Computed properties of Ti4RuPtSi4 (C2/m)

Ti4RuPtSi4 was derived from Ti2IrSi2 (Immm) by replacing Ir by Ru, then replacing 50% of the Ru by Pt in an ordered pattern.

The geometry is from r2SCAN (our DFT code, 500 eV cutoff) under symmetry constraints. Values from the hybrid HSE06 (our DFT code), PBEsol (our DFT code) and the machine-learned potential PET-MAD-S 1.6 follow a separate relaxation.

Computing times, on virtual CPUs of a shared AMD EPYC server
Method | k-points | One run
r2SCAN (our DFT code) | 6×6×5 | 48 s on 1 CPU
r2SCAN (VASP) | 6×6×5 | not given
PBEsol (our DFT code) | 6×6×5 | 30 s on 1 CPU
TM (VASP) | 6×6×5 | not given
rSCAN (VASP) | 6×6×5 | not given
HSE06 (our DFT code) | 6×6×5 | 65 s on 4 CPUs
PET-MAD-S 1.6 | n/a | under 1 s on 1 CPU
One run is the wall time to compute the 10-atom cell from scratch, at fixed geometry with those k-points, plus any analysis of its bands, orbitals and charges, which differs between methods.

HSE06 tends to make a metal's bands too wide and its moments too large, so a GGA is often nearer to measurement. The density of states is a broadened average over interpolated bands, and can be 20% or more from the value at the Fermi level itself.

The crystal is monoclinic, C2/m (No. 12), with a = 6.378 Å, b = 7.641 Å, c = 6.392 Å, β = 108.0°. Its sites are Si 4i (0.392, 0, 0.114), 4i (0.114, 0, 0.391); Ti 8j (0.255, 0.297, 0.256); Pt 2a (0, 0, 0); Ru 2d (0, 1/2, 1/2).

Property | r2SCAN | HSE06 | PBEsol | PET-MAD-S 1.6
Formation energy (eV/atom) | −0.822 | −0.864 | −0.838 | −0.847
Volume per atom (Å³) | 14.81 | 14.67 | 14.61 | 14.77
Bulk modulus (GPa) | n/a | 187 | 181 | 161
Density of states within 0.4 eV of E_F (states/eV per atom) | 0.68 | 0.53 | 0.72 | n/a
Shear modulus (GPa) | n/a | 98 | 94 | 84
Debye temperature from elasticity (K) | n/a | 516 | 504 | 478

It has no band gap in r2SCAN, and the states at the Fermi level are mainly Ti d. It has none in HSE06 either.

At 0 K, r2SCAN finds no imaginary vibration at the zone centre. Its r2SCAN energy of mixing from Ti2RuSi2 and Ti2PtSi2 in the Immm structure is +4 meV/atom.